Crystal record: Mg3Pt2PdGa3 (P-62m)

The starting structure is a calculated one from the Open Quantum Materials Database.

How was it computed?
r2SCAN: meta-GGA DFT (our DFT code), gave the structure
HSE06: hybrid DFT (our DFT code), relaxed for itself
PBEsol: plane-wave DFT (our DFT code), relaxed for itself

Computing times, on virtual CPUs of a shared AMD EPYC server
Method | k-points | One run
r2SCAN (our DFT code) | 6×6×9 | 83 s on 1 CPU
r2SCAN (VASP) | 6×6×9 | not given
PBEsol (our DFT code) | 6×6×9 | 57 s on 1 CPU
r2SCAN+SOC (our DFT code) | 6×6×9 | 86 s on 2 CPUs
HSEsol (our DFT code) | 6×6×9 | 69 s on 8 CPUs
HSE06 (our DFT code) | 6×6×9 | 74 s on 8 CPUs
One run is the wall time to compute the 9-atom cell from scratch, at fixed geometry with those k-points, plus any analysis of its bands, orbitals and charges, which differs between methods.

HSE06 tends to make a metal's bands too wide and its moments too large, so a GGA is often nearer to measurement. The density of states is a broadened average over interpolated bands, and can be 20% or more from the value at the Fermi level itself.

Where are the atoms?
The crystal is hexagonal (P-62m). Its primitive cell in JSON:
{"lattice_angstrom": [[6.8541, 0.0, 0.0], [-3.4271, 5.9359, 0.0], [0.0, 0.0, 3.7165]], "species": ["Mg", "Mg", "Mg", "Ga", "Ga", "Ga", "Pd", "Pt", "Pt"], "fractional": [[0.4046, 0.0, 0.0], [0.5954, 0.5954, 0.0], [0.0, 0.4046, 0.0], [0.7362, 0.0, 0.5], [0.2638, 0.2638, 0.5], [0.0, 0.7362, 0.5], [0.0, 0.0, 0.0], [0.3333, 0.6667, 0.5], [0.6667, 0.3333, 0.5]]}

What is known of its stability?
At 0 K, PBEsol finds an imaginary vibration in a supercell of 144 atoms, which may only come from too few k-points.

What does the calculation predict?
Property | r2SCAN | HSE06 | PBEsol
Formation energy (eV/atom) | −0.688 | −0.750 | −0.655
Volume per atom (Å³) | 16.80 | 16.92 | 16.64
Density of states at E_F (states/eV per atom) | 0.28 | 0.25 | 0.30
Highest phonon at Γ (cm⁻¹) | n/a | n/a | 249

It has no band gap in r2SCAN. It has none in HSEsol or HSE06 either. With 7×7×12 k-points in place of 6×6×9, r2SCAN gives a density of states at E_F of 0.35 states/eV per atom. GAM in the program VASP has no result, as it relaxes the crystal to another structure.